Monoclinic TaPtS4 from first principles

This crystal was modelled from VPtS4 (P2/m; itself made from PtSe2 by substitution) by replacing V by Ta.

Structure relaxed by PBE+D3(BJ) in the program GPAW.

Computing times, on virtual CPUs of a shared server
Method | k-points | One run
PBE+D3(BJ) (GPAW) | 8×12×7 | 3.3 min on 6 CPUs
r2SCAN+rVV10 (VASP) | 8×12×7 | not given
One run is the wall time to compute the 6-atom cell from scratch, at fixed geometry with those k-points, plus any analysis of its bands, orbitals and charges, which differs between methods.

A machine-learned potential finds that this structure, once disturbed, distorts and gains at least 63 meV per atom. The density of states is a broadened average over interpolated bands, and can be 20% or more from the value at the Fermi level itself. The formation energy's elemental references include the S8 molecule.

{"space_group": "P2/m (No. 10)", "abc_angstrom": [5.48, 3.498, 5.976], "angles": [90, 90.47, 90], "sites": [["S", "2n", 0.249, 0.5, 0.6643], ["S", "2m", 0.2616, 0, 0.1726], ["Ta", "1b", 0, 0.5, 0], ["Pt", "1c", 0, 0, 0.5]]}

Method | Formation energy (eV/atom) | Volume per atom (Å³) | Density of states at E_F (states/eV per atom)
PBE+D3(BJ) | −0.676 | 19.09 | 0.65

It has no band gap in PBE+D3(BJ), and the states at the Fermi level are mainly Ta d and Pt d.